Relaxed structures: Pd3Au2Cu3

In Pd3Au2Cu3, one Pd atom in 12 (site 2 of 3) was replaced by Mn, Ni or Pt. All runs used one cell of 32 atoms, in which the atoms and the lattice relaxed.

Pd3Au2Cu3 (Pmmm), relaxed in r2SCAN:
{"group": "Pmmm", "cell": {"a": 3.714, "b": 3.948, "c": 7.833}, "sites": [["Au", "2r", 0, 0.5, 0.2581], ["Cu", "1h", 0.5, 0.5, 0.5], ["Cu", "2s", 0.5, 0, 0.2507], ["Pd", "1a", 0, 0, 0], ["Pd", "1c", 0, 0, 0.5], ["Pd", "1f", 0.5, 0.5, 0]]}

Pd3Au2Cu3 (Pmmm), relaxed in PBEsol:
{"group": "Pmmm", "cell": {"a": 3.695, "b": 3.91, "c": 7.774}, "sites": [["Au", "2q", 0, 0, 0.2575], ["Cu", "1d", 0.5, 0, 0.5], ["Cu", "2t", 0.5, 0.5, 0.2508], ["Pd", "1b", 0.5, 0, 0], ["Pd", "1e", 0, 0.5, 0], ["Pd", "1g", 0, 0.5, 0.5]]}

Pd3Au2Cu3 (Pmmm), relaxed in r2SCAN+rVV10:
{"group": "Pmmm", "cell": {"a": 3.691, "b": 3.929, "c": 7.804}, "sites": [["Au", "2r", 0, 0.5, 0.2581], ["Cu", "1h", 0.5, 0.5, 0.5], ["Cu", "2s", 0.5, 0, 0.2509], ["Pd", "1a", 0, 0, 0], ["Pd", "1c", 0, 0, 0.5], ["Pd", "1f", 0.5, 0.5, 0]]}

Pd3Au2Cu3 (Pmmm), relaxed in HSE06:
{"group": "Pmmm", "cell": {"a": 3.739, "b": 3.974, "c": 7.85}, "sites": [["Au", "2r", 0, 0.5, 0.2573], ["Cu", "1h", 0.5, 0.5, 0.5], ["Cu", "2s", 0.5, 0, 0.2493], ["Pd", "1a", 0, 0, 0], ["Pd", "1c", 0, 0, 0.5], ["Pd", "1f", 0.5, 0.5, 0]]}

Mn substituting for Pd (site 2 of 3) in Pd3Au2Cu3 (Pmmm), 1 in 12, spin-polarized, relaxed in r2SCAN:
{"group": "Fmmm", "cell": {"a": 7.898, "b": 14.935, "c": 15.576}, "sites": [["Au", "16j", 0.25, 0.25, 0.1217], ["Au", "16n", 0.245, 0, 0.3806], ["Cu", "16m", 0, 0.125, 0.1242], ["Cu", "16m", 0, 0.1257, 0.3741], ["Cu", "16o", 0.2462, 0.1263, 0], ["Mn", "4b", 0, 0, 0.5], ["Pd", "4a", 0, 0, 0], ["Pd", "8c", 0, 0.25, 0.25], ["Pd", "8h", 0, 0.2466, 0.5], ["Pd", "8i", 0, 0, 0.2491], ["Pd", "16k", 0.25, 0.1242, 0.25]]}

Mn substituting for Pd (site 2 of 3) in Pd3Au2Cu3 (Pmmm), 1 in 12, spin-polarized, relaxed in PBEsol:
{"group": "Fmmm", "cell": {"a": 7.817, "b": 14.849, "c": 15.455}, "sites": [["Au", "16j", 0.25, 0.25, 0.1219], ["Au", "16n", 0.2449, 0, 0.1196], ["Cu", "16m", 0, 0.1247, 0.3756], ["Cu", "16m", 0, 0.1255, 0.1248], ["Cu", "16o", 0.249, 0.1259, 0.5], ["Mn", "4a", 0, 0, 0], ["Pd", "4b", 0, 0, 0.5], ["Pd", "8c", 0, 0.25, 0.25], ["Pd", "8h", 0, 0.2484, 0], ["Pd", "8i", 0, 0, 0.2509], ["Pd", "16k", 0.25, 0.1242, 0.25]]}

Mn substituting for Pd (site 2 of 3) in Pd3Au2Cu3 (Pmmm), 1 in 12, spin-polarized, relaxed in r2SCAN+rVV10:
{"group": "Fmmm", "cell": {"a": 7.855, "b": 14.846, "c": 15.525}, "sites": [["Au", "16j", 0.25, 0.25, 0.1217], ["Au", "16n", 0.2452, 0, 0.3806], ["Cu", "16m", 0, 0.1249, 0.1242], ["Cu", "16m", 0, 0.1257, 0.3744], ["Cu", "16o", 0.2467, 0.1263, 0], ["Mn", "4b", 0, 0, 0.5], ["Pd", "4a", 0, 0, 0], ["Pd", "8c", 0, 0.25, 0.25], ["Pd", "8h", 0, 0.247, 0.5], ["Pd", "8i", 0, 0, 0.2491], ["Pd", "16k", 0.25, 0.1242, 0.25]]}

Ni substituting for Pd (site 2 of 3) in Pd3Au2Cu3 (Pmmm), 1 in 12, relaxed in r2SCAN:
{"group": "Fmmm", "cell": {"a": 7.828, "b": 14.984, "c": 15.514}, "sites": [["Au", "16j", 0.25, 0.25, 0.1215], ["Au", "16n", 0.2416, 0, 0.3817], ["Cu", "16m", 0, 0.1237, 0.1244], ["Cu", "16m", 0, 0.1248, 0.3781], ["Cu", "16o", 0.2418, 0.1247, 0.5], ["Ni", "4b", 0, 0, 0.5], ["Pd", "4a", 0, 0, 0], ["Pd", "8c", 0, 0.25, 0.25], ["Pd", "8h", 0, 0.2463, 0], ["Pd", "8i", 0, 0, 0.2478], ["Pd", "16k", 0.25, 0.124, 0.25]]}

Ni substituting for Pd (site 2 of 3) in Pd3Au2Cu3 (Pmmm), 1 in 12, relaxed in PBEsol:
{"group": "Fmmm", "cell": {"a": 7.759, "b": 14.902, "c": 15.396}, "sites": [["Au", "16j", 0.25, 0.25, 0.1217], ["Au", "16n", 0.2422, 0, 0.3813], ["Cu", "16m", 0, 0.1238, 0.1243], ["Cu", "16m", 0, 0.1248, 0.3778], ["Cu", "16o", 0.2429, 0.1247, 0.5], ["Ni", "4b", 0, 0, 0.5], ["Pd", "4a", 0, 0, 0], ["Pd", "8c", 0, 0.25, 0.25], ["Pd", "8h", 0, 0.2468, 0], ["Pd", "8i", 0, 0, 0.2481], ["Pd", "16k", 0.25, 0.1241, 0.25]]}

Ni substituting for Pd (site 2 of 3) in Pd3Au2Cu3 (Pmmm), 1 in 12, relaxed in r2SCAN+rVV10:
{"group": "Fmmm", "cell": {"a": 7.79, "b": 14.899, "c": 15.452}, "sites": [["Au", "16j", 0.25, 0.25, 0.1215], ["Au", "16n", 0.2417, 0, 0.3817], ["Cu", "16m", 0, 0.1236, 0.1243], ["Cu", "16m", 0, 0.1248, 0.3781], ["Cu", "16o", 0.2419, 0.1247, 0.5], ["Ni", "4b", 0, 0, 0.5], ["Pd", "4a", 0, 0, 0], ["Pd", "8c", 0, 0.25, 0.25], ["Pd", "8h", 0, 0.2463, 0], ["Pd", "8i", 0, 0, 0.2479], ["Pd", "16k", 0.25, 0.124, 0.25]]}

Pt substituting for Pd (site 2 of 3) in Pd3Au2Cu3 (Pmmm), 1 in 12, relaxed in r2SCAN:
{"group": "Fmmm", "cell": {"a": 7.902, "b": 14.841, "c": 15.684}, "sites": [["Au", "16j", 0.25, 0.25, 0.1208], ["Au", "16n", 0.2494, 0, 0.3785], ["Cu", "16m", 0, 0.1249, 0.3751], ["Cu", "16m", 0, 0.1249, 0.124], ["Cu", "16o", 0.2476, 0.1247, 0], ["Pd", "4b", 0, 0, 0.5], ["Pd", "8c", 0, 0.25, 0.25], ["Pd", "8h", 0, 0.2476, 0.5], ["Pd", "8i", 0, 0, 0.2506], ["Pd", "16k", 0.25, 0.1253, 0.25], ["Pt", "4a", 0, 0, 0]]}

Pt substituting for Pd (site 2 of 3) in Pd3Au2Cu3 (Pmmm), 1 in 12, relaxed in PBEsol:
{"group": "Fmmm", "cell": {"a": 7.824, "b": 14.771, "c": 15.564}, "sites": [["Au", "16j", 0.25, 0.25, 0.1211], ["Au", "16n", 0.2493, 0, 0.3783], ["Cu", "16m", 0, 0.125, 0.1242], ["Cu", "16m", 0, 0.125, 0.3752], ["Cu", "16o", 0.2483, 0.1248, 0], ["Pd", "4b", 0, 0, 0.5], ["Pd", "8c", 0, 0.25, 0.25], ["Pd", "8h", 0, 0.2483, 0.5], ["Pd", "8i", 0, 0, 0.2504], ["Pd", "16k", 0.25, 0.1253, 0.25], ["Pt", "4a", 0, 0, 0]]}

Pt substituting for Pd (site 2 of 3) in Pd3Au2Cu3 (Pmmm), 1 in 12, relaxed in r2SCAN+rVV10:
{"group": "Fmmm", "cell": {"a": 7.865, "b": 14.748, "c": 15.627}, "sites": [["Au", "16j", 0.25, 0.25, 0.1208], ["Au", "16n", 0.2493, 0, 0.1215], ["Cu", "16m", 0, 0.1249, 0.1248], ["Cu", "16m", 0, 0.125, 0.3759], ["Cu", "16o", 0.2479, 0.1248, 0.5], ["Pd", "4a", 0, 0, 0], ["Pd", "8c", 0, 0.25, 0.25], ["Pd", "8h", 0, 0.2479, 0], ["Pd", "8i", 0, 0, 0.2495], ["Pd", "16k", 0.25, 0.1253, 0.25], ["Pt", "4b", 0, 0, 0.5]]}

Pt substituting for Pd (site 2 of 3) in Pd3Au2Cu3 (Pmmm), 1 in 12, relaxed in HSE06:
{"group": "Fmmm", "cell": {"a": 7.947, "b": 14.96, "c": 15.706}, "sites": [["Au", "16j", 0.25, 0.25, 0.1213], ["Au", "16n", 0.2499, 0, 0.1217], ["Cu", "16m", 0, 0.1248, 0.3753], ["Cu", "16m", 0, 0.1249, 0.1255], ["Cu", "16o", 0.2475, 0.1247, 0.5], ["Pd", "4a", 0, 0, 0], ["Pd", "8c", 0, 0.25, 0.25], ["Pd", "8h", 0, 0.248, 0], ["Pd", "8i", 0, 0, 0.2493], ["Pd", "16k", 0.25, 0.1252, 0.25], ["Pt", "4b", 0, 0, 0.5]]}
